Relaxed structures: Cd4HgSSe4

Films of Cd4HgSSe4 with (11-20) faces were cut to different thicknesses. Each has the bulk's composition, and bare surfaces. Indices refer to the conventional cell of the ordered crystal (R3m). The in-plane lattice was held at the bulk's, and all atoms relaxed.

The (11-20) surface of Cd4HgSSe4 (R3m), 4.3 Å film, relaxed in PBEsol (VASP):
20
Lattice="17.6285 0 0 -1.0389 7.3391 0 0 0 15.14" pbc="T T F"
Se 9.164 2.802 6.207
Se 12.306 5.697 6.245
Se 5.039 7.117 6.244
Se 1.92 4.126 6.256
S 16.433 1.246 6.467
Cd 6.89 2.045 7.209
Cd -0.377 3.449 7.239
Hg 9.977 5.076 7.237
Cd 2.748 6.387 7.217
Cd 14.181 0.585 7.263
Hg 10.496 1.406 7.903
Cd 3.267 2.717 7.923
Cd 13.661 4.255 7.877
Cd 6.371 5.715 7.931
Cd -0.896 7.118 7.901
S 15.914 4.916 8.673
Se 2.439 0.456 8.884
Se 12.825 2.028 8.895
Se 5.559 3.448 8.896
Se 8.645 6.472 8.933

The (11-20) surface of Cd4HgSSe4 (R3m), 6.4 Å film, relaxed in PBEsol (VASP):
30
Lattice="17.6285 0 0 -1.0389 7.3391 0 0 0 17.2799" pbc="T T F"
Se 9.319 2.575 6.256
Se 2.01 4.008 6.314
Se 12.544 5.534 6.31
Se 5.178 6.949 6.305
S 16.551 1.161 6.487
Cd 6.879 2.023 6.907
Hg 10.105 4.963 6.917
Cd 2.739 6.402 6.917
Cd 14.198 0.609 6.959
Cd -0.417 3.48 6.992
Cd 17.415 0.125 8.64
Se 2.429 0.477 8.64
Hg 10.066 1.727 8.64
Se 12.801 2.015 8.64
Cd 2.892 3.106 8.64
Se 5.547 3.434 8.64
Cd 13.421 4.607 8.64
S 15.969 4.917 8.64
Cd 6.056 6.057 8.64
Se 8.702 6.376 8.64
Cd 14.198 0.609 10.321
Cd -0.417 3.48 10.288
Cd 6.879 2.023 10.373
Hg 10.105 4.963 10.363
Cd 2.739 6.402 10.363
S 16.551 1.161 10.793
Se 9.319 2.575 11.024
Se 2.01 4.008 10.966
Se 12.544 5.534 10.97
Se 5.178 6.949 10.975

The (11-20) surface of Cd4HgSSe4 (R3m), 8.6 Å film, relaxed in PBEsol (VASP):
40
Lattice="17.6285 0 0 -1.0389 7.3391 0 0 0 19.4199" pbc="T T F"
Se 9.28 2.665 6.163
Se 5.136 6.993 6.236
Se 1.978 4.04 6.263
Se 12.489 5.545 6.255
S 16.572 1.166 6.507
Cd 6.934 1.988 7.038
Cd 14.265 0.531 7.093
Hg 10.098 4.975 7.078
Cd 2.766 6.367 7.056
Cd -0.365 3.446 7.168
Hg 10.296 1.51 8.249
Cd 3.01 3.008 8.423
Cd 13.466 4.514 8.448
Cd 6.139 5.968 8.41
Cd 17.486 0.038 8.537
Se 2.47 0.434 8.768
Se 12.892 1.949 8.758
Se 5.61 3.391 8.756
S 15.977 4.867 8.756
Se 8.73 6.325 8.816
Se 9.25 2.655 10.604
S 16.497 1.198 10.664
Se 1.951 4.104 10.652
Se 12.372 5.619 10.662
Se 5.091 7.061 10.663
Cd 16.967 3.708 10.883
Cd 13.985 0.844 10.972
Cd 6.659 2.299 11.01
Cd 2.491 6.677 10.997
Hg 9.776 5.179 11.171
Hg 10.617 1.306 12.342
Cd 13.745 4.201 12.326
Cd -0.884 7.116 12.252
Cd 3.286 2.697 12.364
Cd 6.414 5.657 12.382
S 16.052 4.835 12.913
Se 2.498 0.37 13.157
Se 13.009 1.876 13.165
Se 5.656 3.323 13.184
Se 8.761 6.335 13.257
